Relaxed structures from a DFT study of Pd on Si's site in SiO2 (P3221)

They can include metastable forms and reference structures, such as a clean host or a free molecule. Learned potentials proposed many of the starting structures, and made any amorphous part.

A periodic cell (O108PdSi53, charge +2), relaxed in r2SCAN:
162
Lattice="7.3794 -4.2605 -10.8317 0 8.521 -10.8317 7.3794 4.2605 10.8317" pbc="T T T"
O 8.429 5.206 -17.167
O 5.717 3.65 -16.88
Si 6.238 2.263 -16.241
O 7.732 2.477 -15.652
O 7.684 6.09 -14.963
Si 11.162 6.229 -14.457
Si 8.668 1.975 -14.433
Si 6.167 6.285 -14.386
O 8.118 0.605 -13.805
O 5.662 4.896 -13.767
O 10.61 4.86 -13.813
O 8.743 3.11 -13.29
O 11.176 7.377 -13.326
O 6.255 7.411 -13.238
Si 7.169 0.001 -12.64
Si 4.733 4.258 -12.602
Si 9.676 4.251 -12.634
O 6.247 1.157 -12.001
O 8.748 5.41 -12.005
O 3.795 5.405 -11.949
O 8.114 -0.604 -11.472
O 10.618 3.643 -11.476
O 3.231 7.923 -11.465
O 8.178 7.915 -11.482
O 13.042 7.889 -11.507
O 5.681 3.656 -11.445
Si 13.551 6.501 -10.885
Si 8.669 -1.969 -10.843
Si 6.214 2.266 -10.823
Si 8.701 6.531 -10.837
Si 3.783 6.555 -10.819
O 7.689 2.489 -10.213
O 5.242 6.793 -10.191
O 10.166 6.761 -10.206
O 10.151 1.744 -9.682
O 7.703 6.031 -9.667
O 12.62 6.017 -9.667
O 7.738 -2.47 -9.618
O 5.233 1.774 -9.636
O 2.792 6.107 -9.594
Si 1.277 6.24 -9.107
Si 6.24 -2.261 -9.034
Si 3.765 2.008 -9.014
Si 8.69 1.994 -9.045
Si 6.245 6.271 -9.029
Si 11.152 6.257 -9.028
O 3.331 9.059 -8.733
O 8.165 0.607 -8.402
O 5.692 4.896 -8.394
O 10.63 4.87 -8.402
O 8.182 9.139 -8.392
O 13.104 9.135 -8.389
O 1.057 7.57 -8.088
O 6.264 -1.134 -7.874
O 3.806 3.146 -7.858
O 8.751 3.111 -7.878
O 6.299 7.385 -7.858
O 11.231 7.374 -7.862
Si 7.212 0.006 -7.249
Si 4.76 4.277 -7.234
Si 9.691 4.253 -7.238
Pd 2.43 8.532 -7.219
Si 7.255 8.521 -7.222
Si 12.162 8.523 -7.221
O 11.183 1.114 -6.586
O 6.312 1.154 -6.573
O 8.77 5.412 -6.598
O 13.647 5.402 -6.574
O 3.825 5.473 -6.604
O 6.3 9.658 -6.587
O 11.231 9.675 -6.584
O 8.168 -0.673 -6.111
O 10.624 3.632 -6.075
O 5.672 3.664 -6.05
O 3.249 -0.605 -6.04
O 0.783 3.656 -6.042
O 8.178 7.903 -6.049
O 3.357 7.988 -5.729
Si 3.772 -1.992 -5.416
Si 1.31 2.269 -5.401
Si 6.226 2.28 -5.413
Si 11.142 2.252 -5.43
Si 8.737 6.523 -5.426
Si 8.652 -1.975 -5.33
Si 3.835 6.419 -5.309
O 5.24 -1.753 -4.776
O 10.17 -1.843 -4.85
O 2.771 2.519 -4.763
O 7.687 2.526 -4.778
O 12.611 2.486 -4.81
O 5.305 6.682 -4.756
O 10.201 6.763 -4.8
O 5.231 1.765 -4.251
O 10.146 1.755 -4.258
O 5.24 10.249 -4.255
O 2.779 5.958 -4.201
O 7.771 5.998 -4.232
O 12.647 6.046 -4.21
O 10.164 10.283 -4.24
Si 3.774 2.002 -3.605
Si 8.689 2.007 -3.618
Si 13.592 1.996 -3.623
Si 6.324 6.204 -3.575
Si 11.166 6.262 -3.601
Si 8.7 10.513 -3.606
O 3.238 0.621 -2.968
O 8.161 0.605 -3.005
O 13.062 0.605 -3
O 5.756 4.826 -2.977
O 10.632 4.875 -2.977
O 8.18 9.129 -2.961
O 3.858 3.107 -2.426
O 8.762 3.109 -2.439
O 13.625 3.108 -2.447
O 6.338 7.332 -2.429
O 11.19 7.375 -2.426
O 8.748 11.636 -2.44
Si 2.296 0.012 -1.81
Si 7.246 0.02 -1.809
Si 12.114 0.003 -1.841
Si 4.793 4.261 -1.805
Si 9.702 4.26 -1.805
Si 7.248 8.504 -1.801
O 11.189 1.147 -1.188
O 1.365 1.154 -1.152
O 6.338 1.194 -1.183
O 3.859 5.417 -1.187
O 8.763 5.411 -1.17
O 6.262 9.637 -1.201
O 10.633 3.646 -0.634
O 5.751 3.695 -0.63
O 8.161 7.916 -0.606
Si 6.322 2.318 -0.034
Si 11.166 2.258 -0.011
Si 3.775 6.522 -0.007
Si 8.69 6.514 0.009
O 7.684 10.963 0.532
O 7.769 2.522 0.624
O 12.649 2.469 0.596
O 2.782 2.576 0.582
O 5.232 6.759 0.639
O 10.147 6.766 0.647
O 5.302 1.835 1.145
O 10.202 1.757 1.188
O 7.687 5.996 1.169
Si 3.831 2.103 1.692
Si 8.737 1.998 1.816
Si 6.225 6.243 1.802
O 5.67 4.859 2.437
O 10.627 4.889 2.463
O 8.171 9.191 2.496
O 3.822 3.045 2.991
O 8.772 3.111 2.985
O 6.31 7.37 2.962
Si 4.758 4.243 3.621
Si 9.693 4.27 3.625
Si 7.213 8.518 3.635
O 8.752 5.413 4.264
O 5.689 3.624 4.78
Si 6.243 2.25 5.416
O 7.7 2.491 6.055
O 7.688 6.033 6.599

A periodic cell (O108PdSi53, charge -4), relaxed in r2SCAN:
162
Lattice="7.3794 -4.2605 -10.8317 0 8.521 -10.8317 7.3794 4.2605 10.8317" pbc="T T T"
Pd 9.058 4.657 -17.622
O 5.679 3.53 -16.879
Si 6.275 2.16 -16.302
O 7.681 2.372 -15.579
O 7.629 6.098 -15.15
Si 11.021 6.354 -14.552
Si 8.762 1.988 -14.462
Si 6.234 6.308 -14.452
O 5.683 4.931 -13.794
O 10.616 4.97 -13.804
O 8.279 0.619 -13.735
O 8.776 3.139 -13.311
O 11.212 7.44 -13.331
O 6.304 7.389 -13.235
Si 9.707 4.292 -12.683
Si 7.296 -0.01 -12.617
Si 4.789 4.278 -12.626
O 6.339 1.136 -11.981
O 8.759 5.395 -11.978
O 3.823 5.34 -11.916
O 3.267 7.81 -11.555
O 13.184 7.804 -11.576
O 8.202 -0.64 -11.456
O 5.77 3.652 -11.502
O 10.661 3.659 -11.531
O 8.176 7.912 -11.448
Si 6.27 2.274 -10.839
Si 3.722 6.495 -10.75
Si 8.69 6.518 -10.825
O 7.739 2.53 -10.229
O 5.22 6.705 -10.169
O 10.141 6.764 -10.167
O 5.261 1.842 -9.654
O 10.189 1.819 -9.685
O 7.686 5.998 -9.676
O 2.73 5.934 -9.628
O 12.612 6.082 -9.639
O 7.849 -2.441 -9.547
Si 3.825 2.048 -8.956
Si 8.719 2.018 -9.05
Si 6.232 6.247 -9.011
Si 11.155 6.281 -9.002
Si 1.275 6.157 -8.9
O 3.325 8.867 -8.854
Si 6.536 -2.342 -8.561
O 12.955 9.065 -8.454
O 8.195 0.663 -8.403
O 10.657 4.859 -8.411
O 8.225 9.154 -8.401
O 5.754 4.864 -8.334
O 6.121 -0.832 -7.935
O 8.759 3.152 -7.895
O 6.388 7.359 -7.859
O 3.907 3.129 -7.761
O 11.152 7.341 -7.789
O 1.166 6.867 -7.531
Si 7.214 0.098 -7.218
Si 9.729 4.251 -7.239
Si 7.293 8.524 -7.233
Si 12.168 8.478 -7.201
O 7.346 -2.71 -7.073
Si 4.783 4.348 -7.138
O 11.219 1.074 -6.648
O 6.393 1.367 -6.603
O 13.646 5.272 -6.613
O 8.816 5.396 -6.568
O 3.853 5.515 -6.594
O 6.362 9.647 -6.58
O 11.254 9.615 -6.489
O 3.219 -0.648 -6.064
O 8.147 -0.493 -6.055
O 0.852 3.642 -6.142
O 10.656 3.58 -6.104
O 8.25 7.904 -6.072
O 5.712 3.774 -5.931
O 3.384 8.156 -5.887
Si 8.567 -2.087 -5.683
Si 11.173 2.181 -5.478
Si 3.762 6.717 -5.464
Si 3.748 -2.01 -5.383
Si 1.343 2.281 -5.449
Si 6.271 2.37 -5.362
Si 8.743 6.52 -5.406
O 9.982 -1.605 -4.768
O 12.62 2.447 -4.813
O 2.797 2.506 -4.786
O 5.288 6.725 -4.822
O 5.135 -1.663 -4.671
O 10.191 6.71 -4.733
O 7.702 2.607 -4.644
O 10.161 1.725 -4.306
O 5.248 1.768 -4.253
O 12.645 5.919 -4.283
O 2.839 6.037 -4.259
O 10.078 10.279 -4.253
O 5.135 10.362 -4.323
O 7.736 6.031 -4.245
Si 6.244 6.25 -3.651
Si 3.789 2.007 -3.607
Si 8.751 1.986 -3.575
Si 13.636 2.012 -3.631
Si 11.226 6.207 -3.594
Si 8.632 10.549 -3.599
O 3.233 0.643 -2.961
O 8.19 0.617 -2.952
O 13.132 0.641 -2.971
O 5.761 4.862 -2.983
O 10.727 4.839 -2.902
O 8.132 9.167 -2.932
O 3.878 3.131 -2.451
O 13.716 3.166 -2.505
O 11.29 7.349 -2.451
O 6.299 7.35 -2.459
O 8.711 11.695 -2.468
O 8.949 3.034 -2.36
Si 2.308 0.007 -1.781
Si 7.248 0.01 -1.792
Si 12.203 -0.021 -1.813
Si 4.829 4.263 -1.809
Si 7.242 8.463 -1.778
Si 9.886 4.166 -1.692
O 6.331 1.176 -1.165
O 3.899 5.413 -1.167
O 1.404 1.142 -1.104
O 11.348 1.111 -1.057
O 8.926 5.279 -1.025
O 6.323 9.543 -1.036
O 5.816 3.677 -0.679
O 8.234 7.774 -0.714
O 10.877 3.588 -0.565
Si 6.311 2.298 0.009
Si 3.81 6.556 -0.03
Si 6.299 10.758 0.044
Si 1.403 2.27 0.085
Si 8.746 6.464 0.058
Si 11.436 2.214 0.154
O 2.916 2.589 0.549
O 7.828 2.483 0.56
O 5.268 6.799 0.626
O 10.162 6.806 0.745
O 7.741 11.006 0.677
O 12.861 2.384 0.793
O 10.279 1.769 1.23
O 5.373 1.874 1.211
O 7.685 5.959 1.17
Si 3.791 1.795 1.736
Si 8.789 1.997 1.768
Si 6.215 6.194 1.797
O 8.029 8.878 2.183
O 5.61 4.796 2.312
O 10.669 4.912 2.474
O 8.773 3.141 2.919
O 3.83 2.945 2.95
O 6.274 7.212 3.048
Si 4.717 4.139 3.508
Si 7.237 8.445 3.519
Si 9.712 4.258 3.594
O 8.774 5.392 4.249
O 5.747 3.641 4.662
Si 6.183 2.264 5.376
O 7.622 2.514 6.077
O 7.717 6.056 6.55

A periodic cell (O108PdSi53, charge -3, atomic moments summing to 0.9 μB), relaxed in r2SCAN:
162
Lattice="7.3794 -4.2605 -10.8317 0 8.521 -10.8317 7.3794 4.2605 10.8317" pbc="T T T"
O 8.221 5.776 -17.629
O 5.683 3.619 -16.904
Si 6.256 2.248 -16.295
O 7.686 2.5 -15.613
O 7.7 6.126 -14.993
Si 11.081 5.921 -14.79
Si 8.725 2.06 -14.453
Si 6.231 6.311 -14.416
O 8.216 0.646 -13.827
O 5.675 4.932 -13.78
O 10.63 4.895 -13.598
O 11.177 7.288 -13.59
O 8.667 3.136 -13.239
O 6.217 7.431 -13.24
Si 7.316 -0.003 -12.648
Si 4.773 4.274 -12.619
Si 9.617 4.261 -12.567
O 6.357 1.105 -11.953
O 3.814 5.357 -11.919
O 8.636 5.37 -11.921
O 13.014 7.764 -11.64
O 8.302 -0.615 -11.524
O 5.75 3.629 -11.505
O 3.241 7.862 -11.501
O 8.15 7.921 -11.489
O 10.49 3.602 -11.365
Si 11.111 2.235 -10.801
Si 6.254 2.26 -10.824
Si 3.716 6.51 -10.766
Si 8.647 6.54 -10.818
O 7.706 2.487 -10.165
O 5.202 6.742 -10.177
O 10.126 6.756 -10.209
O 7.689 -2.371 -9.663
O 5.214 1.844 -9.659
O 12.602 6.008 -9.715
O 10.146 1.669 -9.63
O 2.705 6.017 -9.626
O 7.668 6.092 -9.616
Si 11.16 6.275 -9.064
Si 6.249 -2.2 -8.995
Si 8.693 1.97 -8.993
Si 3.778 2.115 -8.972
Si 1.195 6.246 -9.035
Si 6.196 6.309 -8.986
O 10.661 4.892 -8.398
O 3.48 8.909 -8.435
O 8.217 9.147 -8.422
O 13.068 9.197 -8.397
O 8.137 0.631 -8.314
O 5.708 4.935 -8.306
O 6.176 -1.013 -7.888
O 8.784 3.137 -7.878
O 0.958 7.262 -7.876
O 6.297 7.446 -7.855
O 11.234 7.405 -7.911
O 3.809 3.255 -7.831
Si 7.137 0.072 -7.158
Si 9.723 4.275 -7.241
Si 12.177 8.537 -7.242
Si 7.262 8.568 -7.245
Si 4.687 4.447 -7.132
O 6.182 1.301 -6.667
Pd 2.307 8.262 -6.708
O 11.223 1.139 -6.609
O 8.8 5.433 -6.61
O 13.668 5.357 -6.597
O 11.222 9.655 -6.564
O 6.386 9.76 -6.644
O 3.815 5.643 -6.549
O 3.251 -0.623 -6.055
O 0.8 3.639 -6.111
O 10.647 3.645 -6.079
O 8.186 7.924 -6.075
O 5.593 3.752 -5.967
O 7.968 -0.364 -5.846
Si 8.529 -1.905 -5.522
Si 3.778 -2.004 -5.407
Si 11.144 2.246 -5.44
Si 1.3 2.27 -5.435
Si 6.157 2.344 -5.432
Si 8.705 6.537 -5.435
Si 3.734 6.967 -5.428
O 3.642 8.646 -5.126
O 10.049 -1.787 -4.934
O 5.312 6.754 -4.907
O 5.22 -1.733 -4.759
O 2.749 2.507 -4.768
O 12.578 2.512 -4.753
O 7.632 2.55 -4.807
O 10.16 6.786 -4.78
O 10.096 1.772 -4.308
O 7.719 5.98 -4.285
O 12.621 6.016 -4.286
O 5.32 10.301 -4.267
O 5.204 1.77 -4.248
O 2.821 6.22 -4.229
O 10.158 10.276 -4.236
Si 8.641 2.014 -3.661
Si 6.216 6.227 -3.718
Si 3.748 2.008 -3.597
Si 13.6 1.992 -3.609
Si 11.175 6.268 -3.632
Si 8.684 10.525 -3.623
O 3.21 0.631 -2.958
O 13.085 0.608 -3.007
O 8.104 0.666 -2.973
O 5.672 4.86 -3.041
O 10.641 4.888 -2.994
O 8.145 9.139 -2.997
O 13.737 3.122 -2.456
O 8.739 3.151 -2.51
O 6.316 7.298 -2.51
O 11.243 7.375 -2.454
O 8.735 11.642 -2.461
O 3.824 3.117 -2.425
Si 12.061 -0.168 -1.995
Si 7.208 8.46 -1.86
Si 2.288 -0.01 -1.786
Si 7.194 0.037 -1.799
Si 9.724 4.231 -1.835
Si 4.776 4.28 -1.831
O 11.201 1.009 -1.234
O 3.844 5.42 -1.171
O 6.202 9.523 -1.213
O 1.358 1.12 -1.123
O 6.283 1.188 -1.139
O 8.835 5.36 -1.111
O 10.683 3.535 -0.745
O 5.755 3.697 -0.684
O 8.169 7.849 -0.71
Si 11.204 2.147 -0.088
Si 6.201 10.701 -0.105
Si 1.378 2.263 0.037
Si 6.248 2.324 0.017
Si 8.695 6.514 0.011
O 7.69 10.883 0.457
O 7.75 2.54 0.59
O 12.63 2.45 0.595
O 2.841 2.413 0.669
O 5.195 6.767 0.656
O 10.127 6.811 0.689
O 10.186 1.716 1.101
O 7.657 6.008 1.146
O 5.31 1.874 1.217
Si 8.742 2.001 1.748
Si 6.197 6.225 1.806
Si 3.803 1.826 1.888
O 8.077 9.002 2.288
O 5.665 4.828 2.396
O 10.668 4.975 2.5
O 8.841 3.13 2.903
O 3.825 3.043 3.002
O 6.262 7.296 3.014
Si 7.222 8.491 3.55
Si 4.743 4.207 3.586
Si 9.725 4.278 3.604
O 8.753 5.385 4.256
O 5.738 3.69 4.757
Si 6.263 2.304 5.394
O 7.744 2.536 6.012
O 7.673 6.032 6.552

A periodic cell (O108PdSi53, charge -1, atomic moments summing to 0.9 μB), relaxed in r2SCAN:
162
Lattice="7.3794 -4.2605 -10.8317 0 8.521 -10.8317 7.3794 4.2605 10.8317" pbc="T T T"
O 5.737 3.575 -16.944
Si 6.248 2.171 -16.334
O 7.675 2.427 -15.646
O 7.733 6.069 -15.174
Si 8.687 1.956 -14.475
Si 6.29 6.256 -14.488
Si 11.145 6.338 -14.391
O 5.812 4.84 -13.873
O 8.099 0.619 -13.791
O 10.613 4.944 -13.788
O 8.766 3.119 -13.347
O 6.334 7.346 -13.292
O 11.291 7.364 -13.143
Si 4.851 4.253 -12.713
Si 9.67 4.27 -12.672
Si 7.163 0 -12.637
O 3.911 5.417 -12.128
O 6.221 1.136 -11.983
O 8.712 5.393 -12.01
O 8.097 -0.619 -11.483
O 10.587 3.643 -11.491
O 5.744 3.662 -11.501
O 3.233 7.837 -11.487
O 8.162 7.912 -11.472
O 13.192 7.942 -11.401
Si 3.765 6.444 -10.882
Si 8.687 -1.956 -10.798
Si 6.205 2.27 -10.831
Si 11.123 2.268 -10.841
Si 8.675 6.516 -10.847
O 7.677 2.455 -10.206
O 5.204 6.692 -10.195
O 10.145 6.746 -10.226
O 2.756 5.769 -9.823
O 10.134 1.764 -9.668
O 7.685 6.027 -9.67
O 12.609 6.016 -9.677
O 7.675 -2.428 -9.628
O 5.197 1.836 -9.649
Si 11.149 6.271 -9.054
Si 8.677 1.993 -9.025
Si 3.75 2.059 -8.975
Si 1.353 5.962 -9.044
Si 6.221 6.248 -9.025
Si 6.249 -2.17 -8.939
O 3.044 8.997 -8.726
O 10.615 4.909 -8.383
O 8.169 9.15 -8.368
O 8.173 0.63 -8.331
O 5.749 4.865 -8.346
O 13.118 9.207 -8.326
O 8.733 3.146 -7.896
O 6.29 7.39 -7.887
O 11.221 7.421 -7.921
O 3.812 3.194 -7.826
O 6.307 -1.076 -7.746
O 1.505 6.661 -7.627
Si 9.686 4.261 -7.234
Si 4.745 4.352 -7.18
Pd 1.8 8.522 -7.22
Si 7.217 8.522 -7.222
Si 12.164 8.522 -7.22
Si 7.204 0.123 -7.135
O 8.886 -2.398 -6.813
O 6.232 1.329 -6.659
O 13.686 5.339 -6.696
O 11.191 1.068 -6.616
O 3.867 5.568 -6.623
O 6.291 9.655 -6.558
O 8.75 5.377 -6.549
O 11.221 9.623 -6.521
O 3.233 -0.648 -6.059
O 0.79 3.63 -6.11
O 10.644 3.597 -6.118
O 8.164 7.892 -6.072
O 5.614 3.751 -5.951
O 8.046 -0.271 -5.805
O 3.046 8.047 -5.715
Si 11.128 2.203 -5.466
Si 3.769 -2.009 -5.388
Si 8.732 -1.7 -5.396
Si 1.296 2.268 -5.417
Si 6.174 2.344 -5.398
Si 8.661 6.514 -5.405
Si 3.675 6.613 -5.39
O 5.229 -1.754 -4.764
O 12.576 2.425 -4.792
O 2.752 2.497 -4.773
O 10.123 6.746 -4.765
O 7.632 2.562 -4.741
O 5.159 6.811 -4.734
O 10.136 -1.506 -4.617
O 12.588 5.924 -4.367
O 5.199 1.746 -4.253
O 10.1 1.758 -4.304
O 7.636 6.042 -4.253
O 2.759 5.872 -4.246
O 10.144 10.297 -4.217
O 5.204 10.351 -4.248
Si 11.173 6.219 -3.657
Si 3.743 1.992 -3.601
Si 8.663 2.012 -3.624
Si 13.583 1.99 -3.612
Si 6.172 6.283 -3.607
Si 8.675 10.526 -3.594
O 3.209 0.617 -2.952
O 8.161 0.632 -2.963
O 5.685 4.887 -2.959
O 10.644 4.855 -2.981
O 8.164 9.131 -2.969
O 13.122 0.598 -2.942
O 13.6 3.124 -2.46
O 11.315 7.346 -2.509
O 3.812 3.113 -2.444
O 8.78 3.107 -2.437
O 6.271 7.389 -2.425
O 8.71 11.651 -2.433
Si 2.29 -0.009 -1.771
Si 7.225 -0.001 -1.81
Si 4.747 4.26 -1.804
Si 9.708 4.261 -1.805
Si 7.226 8.522 -1.8
Si 12.23 0.008 -1.729
O 6.27 1.133 -1.186
O 3.811 5.408 -1.167
O 8.781 5.414 -1.17
O 6.335 9.698 -1.15
O 1.389 1.143 -1.096
O 11.316 1.176 -1.102
O 5.683 3.635 -0.648
O 10.645 3.666 -0.629
O 8.159 7.889 -0.645
Si 6.171 2.237 -0.003
Si 11.174 2.302 0.046
Si 8.664 6.51 0.016
Si 6.291 10.787 0.046
O 7.635 2.477 0.643
O 2.758 2.651 0.637
O 5.199 6.776 0.641
O 10.101 6.766 0.694
O 7.734 10.974 0.732
O 12.589 2.596 0.757
O 5.158 1.71 1.124
O 7.632 5.96 1.133
O 10.124 1.775 1.155
Si 3.674 1.909 1.781
Si 8.662 2.007 1.794
Si 6.174 6.178 1.788
O 8.047 8.793 2.197
O 5.614 4.772 2.341
O 10.645 4.926 2.508
O 8.75 3.147 2.936
O 3.867 2.954 3.013
O 6.229 7.195 3.048
Si 7.202 8.399 3.526
Si 4.745 4.171 3.57
Si 9.686 4.262 3.623
O 8.733 5.377 4.284
O 5.748 3.659 4.737
Si 6.22 2.274 5.414
O 7.684 2.494 6.059
O 7.676 6.064 6.595

A periodic cell (O108PdSi53, charge +1, atomic moments summing to 0.9 μB), relaxed in r2SCAN:
162
Lattice="7.3794 -4.2605 -10.8317 0 8.521 -10.8317 7.3794 4.2605 10.8317" pbc="T T T"
O 8.456 5.202 -17.145
O 5.711 3.64 -16.883
Si 6.24 2.258 -16.247
O 7.733 2.464 -15.655
O 7.689 6.123 -14.927
Si 11.153 6.234 -14.452
Si 8.676 1.975 -14.436
Si 6.174 6.299 -14.375
O 8.122 0.608 -13.801
O 5.672 4.9 -13.765
O 10.614 4.868 -13.795
O 8.739 3.114 -13.295
O 11.178 7.382 -13.319
O 6.219 7.424 -13.22
Si 7.173 0 -12.64
Si 4.74 4.26 -12.609
Si 9.669 4.256 -12.634
O 6.247 1.15 -11.994
O 3.798 5.399 -11.959
O 8.738 5.406 -11.998
O 8.117 -0.609 -11.477
O 10.605 3.637 -11.473
O 3.233 7.912 -11.483
O 8.165 7.914 -11.481
O 13.051 7.881 -11.511
O 5.686 3.654 -11.449
Si 8.676 -1.974 -10.842
Si 6.211 2.265 -10.822
Si 3.773 6.547 -10.826
Si 8.692 6.531 -10.838
O 7.686 2.483 -10.21
O 5.236 6.784 -10.197
O 10.157 6.762 -10.207
O 10.146 1.736 -9.682
O 7.696 6.033 -9.664
O 12.615 6.013 -9.68
O 7.736 -2.463 -9.62
O 5.224 1.786 -9.634
O 2.786 6.081 -9.614
Si 1.27 6.251 -9.126
Si 6.241 -2.258 -9.031
Si 3.757 2.024 -9.009
Si 8.686 1.987 -9.042
Si 6.236 6.274 -9.032
Si 11.153 6.259 -9.036
O 3.322 9.02 -8.781
O 8.165 0.606 -8.389
O 5.689 4.901 -8.385
O 10.631 4.87 -8.407
O 8.179 9.145 -8.39
O 13.097 9.142 -8.389
O 1.076 7.571 -8.122
O 6.259 -1.126 -7.874
O 8.75 3.112 -7.883
O 3.797 3.163 -7.855
O 6.293 7.391 -7.865
O 11.23 7.376 -7.871
Si 7.214 0 -7.233
Si 4.748 4.298 -7.224
Si 9.694 4.252 -7.245
Pd 2.462 8.522 -7.222
Si 7.251 8.521 -7.223
Si 12.163 8.522 -7.222
O 11.175 1.097 -6.592
O 6.311 1.158 -6.572
O 8.773 5.407 -6.599
O 13.642 5.393 -6.578
O 3.829 5.503 -6.597
O 6.294 9.652 -6.583
O 11.229 9.669 -6.577
O 8.159 -0.68 -6.096
O 10.624 3.619 -6.085
O 0.783 3.655 -6.057
O 8.175 7.895 -6.053
O 3.25 -0.608 -6.038
O 5.661 3.669 -6.046
O 3.332 8.024 -5.669
Si 3.773 -1.997 -5.41
Si 11.135 2.237 -5.437
Si 1.306 2.274 -5.405
Si 6.218 2.284 -5.414
Si 8.734 6.517 -5.428
Si 8.648 -1.993 -5.318
Si 3.826 6.462 -5.303
O 5.235 -1.753 -4.766
O 10.165 -1.82 -4.831
O 2.766 2.525 -4.765
O 7.677 2.529 -4.774
O 12.602 2.474 -4.812
O 5.307 6.684 -4.756
O 10.2 6.76 -4.801
O 10.135 1.749 -4.266
O 5.223 1.764 -4.252
O 2.787 5.952 -4.193
O 7.77 5.99 -4.237
O 12.649 6.038 -4.214
O 5.236 10.256 -4.249
O 10.156 10.279 -4.24
Si 3.766 2.003 -3.605
Si 8.681 2.004 -3.618
Si 13.59 1.995 -3.625
Si 6.319 6.195 -3.583
Si 11.17 6.259 -3.605
Si 8.691 10.512 -3.608
O 3.225 0.623 -2.973
O 8.149 0.607 -3.001
O 13.067 0.606 -2.996
O 5.751 4.817 -2.981
O 10.634 4.874 -2.977
O 8.165 9.128 -2.964
O 13.625 3.112 -2.455
O 3.853 3.105 -2.424
O 8.764 3.11 -2.442
O 6.336 7.314 -2.429
O 11.199 7.374 -2.433
O 8.737 11.638 -2.449
Si 2.289 0.005 -1.812
Si 7.229 0.021 -1.806
Si 12.12 0 -1.838
Si 4.79 4.26 -1.806
Si 9.702 4.26 -1.806
Si 7.229 8.5 -1.808
O 1.359 1.147 -1.15
O 11.198 1.147 -1.184
O 6.336 1.208 -1.184
O 3.853 5.417 -1.191
O 8.765 5.412 -1.17
O 6.22 9.619 -1.225
O 10.633 3.645 -0.635
O 5.746 3.701 -0.627
O 8.148 7.915 -0.612
Si 6.175 10.744 -0.07
Si 6.316 2.324 -0.028
Si 11.17 2.259 -0.01
Si 3.766 6.519 -0.009
Si 8.681 6.518 0.006
O 7.689 10.921 0.485
O 7.767 2.529 0.625
O 12.651 2.475 0.597
O 2.788 2.574 0.576
O 5.223 6.756 0.638
O 10.135 6.773 0.653
O 5.304 1.832 1.144
O 10.2 1.759 1.187
O 7.677 5.992 1.161
Si 3.823 2.059 1.687
Si 8.736 2.003 1.815
Si 6.217 6.237 1.8
O 5.66 4.851 2.432
O 10.627 4.902 2.471
O 8.162 9.194 2.478
O 3.825 3.017 2.983
O 8.773 3.116 2.983
O 6.308 7.363 2.959
Si 4.746 4.223 3.61
Si 9.695 4.27 3.63
Si 7.215 8.52 3.617
O 8.75 5.41 4.267
O 5.686 3.619 4.772
Si 6.236 2.247 5.417
O 7.695 2.487 6.05
O 7.685 6.038 6.595

A periodic cell (O48PdSi23, charge +1, net moment 1 μB), relaxed in HSE06:
72
Lattice="-4.9196 -8.521 0 -9.8392 0 0 0 0 -10.8317" pbc="T T T"
Si -3.628 -6.252 -10.823
Si -6.071 -1.976 -10.823
O -9.531 -1.871 -10.317
O -11.983 -5.959 -10.239
O -7.017 -6.012 -10.241
O -4.616 -1.735 -10.187
O -9.467 -6.684 -9.704
O -2.156 -2.505 -9.679
O -4.572 -6.723 -9.599
O -7.056 -2.458 -9.617
Si -10.934 -6.45 -9.14
Si -8.564 -2.284 -9.116
Si -6.063 -6.489 -9.025
Si -3.608 -2.241 -9.034
O -11.429 -8.007 -8.739
O -6.586 -7.859 -8.365
O -4.131 -3.615 -8.375
O -9.066 -3.6 -8.345
O -8.726 -0.95 -8.118
O -10.909 -5.47 -7.865
O -6.053 -5.334 -7.891
O -3.538 -1.115 -7.885
Si -7.507 -8.52 -7.219
Si -10.001 -4.284 -7.208
Si -5.082 -4.235 -7.239
Pd -7.372 -0.004 -7.219
O -8.462 -7.402 -6.562
O -10.964 -3.173 -6.565
O -5.981 -3.044 -6.577
O -13.643 -7.582 -6.32
O -9.058 -4.905 -6.066
O -4.156 -4.932 -6.105
O -1.677 -0.66 -6.064
O -6.493 -0.507 -5.705
Si -8.532 -6.279 -5.41
Si -10.982 -2.032 -5.417
Si -3.649 -6.242 -5.328
Si -6.005 -2.066 -5.301
O -11.98 -6.063 -4.827
O -7.08 -6.017 -4.767
O -9.492 -1.795 -4.84
O -4.54 -1.837 -4.732
O -9.539 -6.787 -4.258
O -7.062 -2.553 -4.207
O -2.093 -2.525 -4.205
O -4.616 -6.651 -4.125
Si -10.993 -6.542 -3.621
Si -6.119 -6.482 -3.56
Si -8.545 -2.265 -3.618
Si -3.544 -2.308 -3.547
O -11.542 -7.897 -2.96
O -6.594 -7.894 -2.963
O -9.091 -3.635 -2.992
O -4.118 -3.675 -2.925
O -10.937 -5.415 -2.477
O -8.488 -1.129 -2.479
O -6.087 -5.359 -2.408
O -3.522 -1.163 -2.421
Si -12.479 -8.519 -1.804
Si -10.014 -4.266 -1.837
Si -5.099 -4.254 -1.776
Si -2.599 -0.002 -1.803
O -8.455 -7.371 -1.185
O -10.999 -3.158 -1.206
O -13.409 -7.388 -1.131
O -6.016 -3.096 -1.142
O -9.04 -4.855 -0.688
O -4.184 -4.885 -0.615
O -6.624 -0.619 -0.646
O -1.668 -0.623 -0.643
Si -8.471 -6.222 -0.062
Si -1.194 -2.037 -0.051
